Relaxed structures: TiIrRhPt

A uniaxial stress strained TiIrRhPt along [100]. Positive strain is tensile. Indices refer to the conventional cell of the ordered crystal (Pmmm). On the tetragonal axes of the simpler crystal in which Rh and Pt aren't told apart, [100] is of the type <100>. The atoms and the rest of the lattice relaxed, so that the only stress is the imposed one.

TiIrRhPt (Pmmm), relaxed in vdW-DF3-opt2 (Quantum ESPRESSO):
{"group": "Pmmm", "cell": {"a": 3.812, "b": 3.863, "c": 3.899}, "sites": [["Ir", "1f", 0.5, 0.5, 0], ["Pt", "1g", 0, 0.5, 0.5], ["Rh", "1d", 0.5, 0, 0.5], ["Ti", "1a", 0, 0, 0]]}

TiIrRhPt (Pmmm), -3% uniaxial strain along [100], relaxed in r2SCAN (our DFT code):
{"group": "Pmmm", "cell": {"a": 3.695, "b": 3.905, "c": 3.94}, "sites": [["Ir", "1f", 0.5, 0.5, 0], ["Pt", "1g", 0, 0.5, 0.5], ["Rh", "1d", 0.5, 0, 0.5], ["Ti", "1a", 0, 0, 0]]}

TiIrRhPt (Pmmm), -3% uniaxial strain along [100], relaxed in PBEsol (our DFT code):
{"group": "Pmmm", "cell": {"a": 3.679, "b": 3.885, "c": 3.916}, "sites": [["Ir", "1f", 0.5, 0.5, 0], ["Pt", "1g", 0, 0.5, 0.5], ["Rh", "1d", 0.5, 0, 0.5], ["Ti", "1a", 0, 0, 0]]}

TiIrRhPt (Pmmm), -3% uniaxial strain along [100], relaxed in HSE06 (our DFT code):
{"group": "Pmmm", "cell": {"a": 3.673, "b": 3.888, "c": 3.923}, "sites": [["Ir", "1f", 0.5, 0.5, 0], ["Pt", "1g", 0, 0.5, 0.5], ["Rh", "1d", 0.5, 0, 0.5], ["Ti", "1a", 0, 0, 0]]}

TiIrRhPt (Pmmm), -1.5% uniaxial strain along [100], relaxed in r2SCAN (our DFT code):
{"group": "Pmmm", "cell": {"a": 3.752, "b": 3.883, "c": 3.919}, "sites": [["Ir", "1f", 0.5, 0.5, 0], ["Pt", "1g", 0, 0.5, 0.5], ["Rh", "1d", 0.5, 0, 0.5], ["Ti", "1a", 0, 0, 0]]}

TiIrRhPt (Pmmm), -1.5% uniaxial strain along [100], relaxed in PBEsol (our DFT code):
{"group": "Pmmm", "cell": {"a": 3.736, "b": 3.864, "c": 3.896}, "sites": [["Ir", "1f", 0.5, 0.5, 0], ["Pt", "1g", 0, 0.5, 0.5], ["Rh", "1d", 0.5, 0, 0.5], ["Ti", "1a", 0, 0, 0]]}

TiIrRhPt (Pmmm), -1.5% uniaxial strain along [100], relaxed in HSE06 (our DFT code):
{"group": "Pmmm", "cell": {"a": 3.73, "b": 3.865, "c": 3.905}, "sites": [["Ir", "1f", 0.5, 0.5, 0], ["Pt", "1g", 0, 0.5, 0.5], ["Rh", "1d", 0.5, 0, 0.5], ["Ti", "1a", 0, 0, 0]]}

TiIrRhPt (Pmmm), +1.5% uniaxial strain along [100], relaxed in r2SCAN (our DFT code):
{"group": "Pmmm", "cell": {"a": 3.844, "b": 3.867, "c": 3.884}, "sites": [["Ir", "1f", 0.5, 0.5, 0], ["Pt", "1d", 0.5, 0, 0.5], ["Rh", "1g", 0, 0.5, 0.5], ["Ti", "1a", 0, 0, 0]]}

TiIrRhPt (Pmmm), +1.5% uniaxial strain along [100], relaxed in PBEsol (our DFT code):
{"group": "Pmmm", "cell": {"a": 3.825, "b": 3.849, "c": 3.86}, "sites": [["Ir", "1f", 0.5, 0.5, 0], ["Pt", "1d", 0.5, 0, 0.5], ["Rh", "1g", 0, 0.5, 0.5], ["Ti", "1a", 0, 0, 0]]}

TiIrRhPt (Pmmm), +1.5% uniaxial strain along [100], relaxed in HSE06 (our DFT code):
{"group": "Pmmm", "cell": {"a": 3.828, "b": 3.843, "c": 3.872}, "sites": [["Ir", "1f", 0.5, 0.5, 0], ["Pt", "1d", 0.5, 0, 0.5], ["Rh", "1g", 0, 0.5, 0.5], ["Ti", "1a", 0, 0, 0]]}

TiIrRhPt (Pmmm), +3% uniaxial strain along [100], relaxed in r2SCAN (our DFT code):
{"group": "Pmmm", "cell": {"a": 3.826, "b": 3.868, "c": 3.924}, "sites": [["Ir", "1d", 0.5, 0, 0.5], ["Pt", "1f", 0.5, 0.5, 0], ["Rh", "1g", 0, 0.5, 0.5], ["Ti", "1a", 0, 0, 0]]}

TiIrRhPt (Pmmm), +3% uniaxial strain along [100], relaxed in PBEsol (our DFT code):
{"group": "Pmmm", "cell": {"a": 3.807, "b": 3.844, "c": 3.906}, "sites": [["Ir", "1d", 0.5, 0, 0.5], ["Pt", "1f", 0.5, 0.5, 0], ["Rh", "1g", 0, 0.5, 0.5], ["Ti", "1a", 0, 0, 0]]}

TiIrRhPt (Pmmm), +3% uniaxial strain along [100], relaxed in vdW-DF3-opt2 (Quantum ESPRESSO):
{"group": "Pmmm", "cell": {"a": 3.827, "b": 3.866, "c": 3.927}, "sites": [["Ir", "1d", 0.5, 0, 0.5], ["Pt", "1f", 0.5, 0.5, 0], ["Rh", "1g", 0, 0.5, 0.5], ["Ti", "1a", 0, 0, 0]]}

TiIrRhPt (Pmmm), +3% uniaxial strain along [100], relaxed in HSE06 (our DFT code):
{"group": "Pmmm", "cell": {"a": 3.811, "b": 3.859, "c": 3.9}, "sites": [["Ir", "1d", 0.5, 0, 0.5], ["Pt", "1f", 0.5, 0.5, 0], ["Rh", "1g", 0, 0.5, 0.5], ["Ti", "1a", 0, 0, 0]]}

TiIrRhPt (Pmmm), +3% uniaxial strain along [100], other dimensions held, relaxed in r2SCAN (our DFT code):
{"group": "Pmmm", "cell": {"a": 3.863, "b": 3.901, "c": 3.924}, "sites": [["Ir", "1d", 0.5, 0, 0.5], ["Pt", "1f", 0.5, 0.5, 0], ["Rh", "1g", 0, 0.5, 0.5], ["Ti", "1a", 0, 0, 0]]}

TiIrRhPt (Pmmm), +3% uniaxial strain along [100], other dimensions held, relaxed in PBEsol (our DFT code):
{"group": "Pmmm", "cell": {"a": 3.843, "b": 3.877, "c": 3.906}, "sites": [["Ir", "1d", 0.5, 0, 0.5], ["Pt", "1f", 0.5, 0.5, 0], ["Rh", "1g", 0, 0.5, 0.5], ["Ti", "1a", 0, 0, 0]]}

TiIrRhPt (Pmmm), +3% uniaxial strain along [100], other dimensions held, relaxed in HSE06 (our DFT code):
{"group": "Pmmm", "cell": {"a": 3.846, "b": 3.888, "c": 3.9}, "sites": [["Ir", "1d", 0.5, 0, 0.5], ["Pt", "1f", 0.5, 0.5, 0], ["Rh", "1g", 0, 0.5, 0.5], ["Ti", "1a", 0, 0, 0]]}
